SmCrTeO6 (P-31c)

The starting structure is Materials Project mp-1106360.

VASP relaxed the atoms and the lattice in PBE+U, with PBE PAW potentials (O, Cr_pv, Te, Sm_3), a 520 eV cutoff, Gaussian smearing of 0.05 eV, U = 3.7 eV on Cr d and 5×5×2 k-points along the computed cell's own vectors. r2SCAN was run once at that geometry, with no U, from the same starting spins. Its potential for Cr has the 3p shell in the core. The spins are collinear and spin–orbit coupling is left out, so no moment has an orbital part. An atom's moment is the part within a sphere round it, so the atoms' moments needn't add up to the cell's. In a test, such moments on V to Ni lay typically 0.2 to 0.4 μB from measured ordered moments. In a test, a search of spin orders like the one below ended with antiparallel spins for three in four known antiferromagnets, and with parallel ones for seven in eight ferromagnets.

Computing times, on virtual CPUs of a shared Intel Xeon server
Method | k-points | Work | Runs | Total CPU time
PBE+U (VASP) | 5×5×2 | 1 cell of 18 atoms, relaxed | 3 | 19 min
r2SCAN (VASP) | 5×5×2 | 1 cell of 18 atoms, fixed geometry | 1 | 20 min
A total includes any relaxation, mostly from another method's geometry, and further runs for band edges, spin states, other properties or references, whose cells and meshes can differ.

The 4f electrons of Sm are frozen in the core, as in Sm³⁺, so no computed moment includes theirs. By Hund's rules the free ion has 0.71 μB, from spin and orbit together, and a crystal's field can lower that. The PBE+U formation energy is against the pure elements, each relaxed by the same method but with no U on Cr. It includes the fitted corrections of Wang et al. (2021) that the Materials Project uses: −0.687 eV for each O and −1.999 eV for each Cr. In a test on known compounds, such values lay typically 0.05 eV per atom from measured enthalpies, and over 0.18 in one case of ten. It doesn't show whether the crystal is stable against other compounds.

The crystal is trigonal, P-31c (No. 163), with a = 5.212 Å, c = 10.080 Å. These and the sites are of the conventional cell, and the computed one has 18 atoms.

Element | Site | Position | Spin moment in PBE+U, without the 4f electrons of Sm (μB) | Spin moment in r2SCAN, without the 4f electrons of Sm (μB)
O | 12i | 0.3692, 0.0097, 0.3581 | −0.01 | 0.00
Cr | 2c | 1/3, 2/3, 1/4 | 2.92 | 2.85
Te | 2d | 2/3, 1/3, 1/4 | 0.02 | 0.03
Sm | 2b | 0, 0, 0 | 0.01 | 0.01

Net spin moment of the 18-atom cell, without the 4f electrons of Sm: PBE+U gives 6.00 μB, r2SCAN gives 6.00 μB
Formation energy: PBE+U gives −2.527 eV/atom
Volume: PBE+U gives 13.18 Å³ per atom

In PBE+U the state given has parallel spins, and a gap at the computed k-points. Its spins started with sizes of 4 μB on Cr. The crystal was first relaxed from a start with parallel spins, and one other pattern of signs was then tried at that geometry. The first state is the one given. The other had antiparallel spins that cancel, and lay within 1 meV per atom of Cr of it, above or below. So small a difference leaves the true order open. The relaxation kept the symmetry of the atoms and their starting spins. Any distortions of under 0.02 Å were then averaged out.